Relaxed structures: Li6PO5Br

In Li6PO5Br, every Li atom was replaced by Na or Ag. Each began in the structure of Li6PO5Br, and the atoms and the lattice relaxed within its symmetry.

Li6PO5Br (F-43m), relaxed in PBEsol (VASP):
{"group": "F-43m", "cell": {"a": 8.272}, "sites": [["Br", "4d", 0.25, 0.25, 0.75], ["Li", "24f", 0, 0, 0.233], ["O", "4a", 0, 0, 0], ["O", "16e", 0.1416, 0.1416, 0.3584], ["P", "4c", 0.25, 0.25, 0.25]]}

Li6PO5Br (F-43m), relaxed in LDA (Quantum ESPRESSO):
{"group": "F-43m", "cell": {"a": 8.129}, "sites": [["Br", "4d", 0.25, 0.25, 0.75], ["Li", "24f", 0, 0, 0.2334], ["O", "4a", 0, 0, 0], ["O", "16e", 0.1404, 0.1404, 0.3596], ["P", "4c", 0.25, 0.25, 0.25]]}

Li6PO5Br (F-43m), relaxed in SG4 (VASP):
{"group": "F-43m", "cell": {"a": 8.28}, "sites": [["Br", "4c", 0.25, 0.25, 0.25], ["Li", "24f", 0, 0, 0.2327], ["O", "4a", 0, 0, 0], ["O", "16e", 0.1418, 0.1418, 0.6418], ["P", "4d", 0.25, 0.25, 0.75]]}

Li6PO5Br (F-43m), relaxed in vdW-DF (SIESTA):
{"group": "F-43m", "cell": {"a": 8.494}, "sites": [["Br", "4d", 0.25, 0.25, 0.75], ["Li", "24f", 0, 0, 0.2318], ["O", "4a", 0, 0, 0], ["O", "16e", 0.1423, 0.1423, 0.3577], ["P", "4c", 0.25, 0.25, 0.25]]}

Na6PO5Br (F-43m), relaxed in SG4 (VASP):
{"group": "F-43m", "cell": {"a": 9.441}, "sites": [["Br", "4c", 0.25, 0.25, 0.25], ["Na", "24f", 0, 0, 0.2353], ["O", "4a", 0, 0, 0], ["O", "16e", 0.1546, 0.1546, 0.6546], ["P", "4d", 0.25, 0.25, 0.75]]}

Na6PO5Br (F-43m), relaxed in r2SCAN (VASP):
{"group": "F-43m", "cell": {"a": 9.363}, "sites": [["Br", "4c", 0.25, 0.25, 0.25], ["Na", "24f", 0, 0, 0.2359], ["O", "4a", 0, 0, 0], ["O", "16e", 0.1544, 0.1544, 0.6544], ["P", "4d", 0.25, 0.25, 0.75]]}

Ag6PO5Br (F-43m), unstable to distortion according to a learned potential, relaxed in LDA (Quantum ESPRESSO):
{"group": "F-43m", "cell": {"a": 9.258}, "sites": [["Ag", "24f", 0, 0, 0.2404], ["Br", "4d", 0.25, 0.25, 0.75], ["O", "4a", 0, 0, 0], ["O", "16e", 0.1537, 0.1537, 0.3463], ["P", "4c", 0.25, 0.25, 0.25]]}

Ag6PO5Br (F-43m), unstable to distortion according to a learned potential, relaxed in SG4 (VASP):
{"group": "F-43m", "cell": {"a": 9.406}, "sites": [["Ag", "24f", 0, 0, 0.2398], ["Br", "4c", 0.25, 0.25, 0.25], ["O", "4a", 0, 0, 0], ["O", "16e", 0.1547, 0.1547, 0.6547], ["P", "4d", 0.25, 0.25, 0.75]]}

Ag6PO5Br (F-43m), unstable to distortion according to a learned potential, relaxed in r2SCAN (VASP):
{"group": "F-43m", "cell": {"a": 9.486}, "sites": [["Ag", "24f", 0, 0, 0.2407], ["Br", "4c", 0.25, 0.25, 0.25], ["O", "4a", 0, 0, 0], ["O", "16e", 0.1561, 0.1561, 0.6561], ["P", "4d", 0.25, 0.25, 0.75]]}

Ag6PO5Br (F-43m), unstable to distortion according to a learned potential, relaxed in vdW-DF (SIESTA):
{"group": "F-43m", "cell": {"a": 9.817}, "sites": [["Ag", "24f", 0, 0, 0.2384], ["Br", "4d", 0.25, 0.25, 0.75], ["O", "4a", 0, 0, 0], ["O", "16e", 0.1566, 0.1566, 0.3434], ["P", "4c", 0.25, 0.25, 0.25]]}
